Relaxed structures: HfNb2C3

The Nb and Hf atoms of HfNb2C3 were arranged in different patterns on the sites that they share. All patterns used one cell of 12 atoms with 6 of these sites, and the atoms and the lattice relaxed.

HfNb2C3 (C2/m), C2/m order with 44% unlike pairs, relaxed in PBE (GPAW):
{"group": "C2/m", "cell": {"a": 10.644, "b": 3.201, "c": 9.075, "beta": 115.38}, "sites": [["C", "4i", 0.0051, 0.5, 0.2522], ["C", "4i", 0.1634, 0, 0.0844], ["C", "4i", 0.1659, 0, 0.5803], ["Hf", "4i", 0.166, 0, 0.8313], ["Nb", "2b", 0, 0.5, 0], ["Nb", "2d", 0, 0.5, 0.5], ["Nb", "4i", 0.1684, 0, 0.3368]]}

HfNb2C3 (C2/m), relaxed in PBE (GPAW):
{"group": "C2/m", "cell": {"a": 10.622, "b": 3.204, "c": 4.538, "beta": 115.28}, "sites": [["C", "2a", 0, 0, 0], ["C", "4i", 0.1699, 0.5, 0.6699], ["Hf", "2c", 0, 0, 0.5], ["Nb", "4i", 0.1655, 0.5, 0.1654]]}

HfNb2C3 (C2/m), C2/m order with 39% unlike pairs, relaxed in PBE (GPAW):
{"group": "C2/m", "cell": {"a": 10.632, "b": 3.206, "c": 9.075, "beta": 115.27}, "sites": [["C", "2b", 0, 0.5, 0], ["C", "2d", 0, 0.5, 0.5], ["C", "4i", 0.1611, 0, 0.3278], ["C", "4i", 0.1693, 0, 0.8369], ["Hf", "4i", 0.1681, 0, 0.5852], ["Nb", "4i", 0.0041, 0.5, 0.7576], ["Nb", "4i", 0.1669, 0, 0.0815]]}
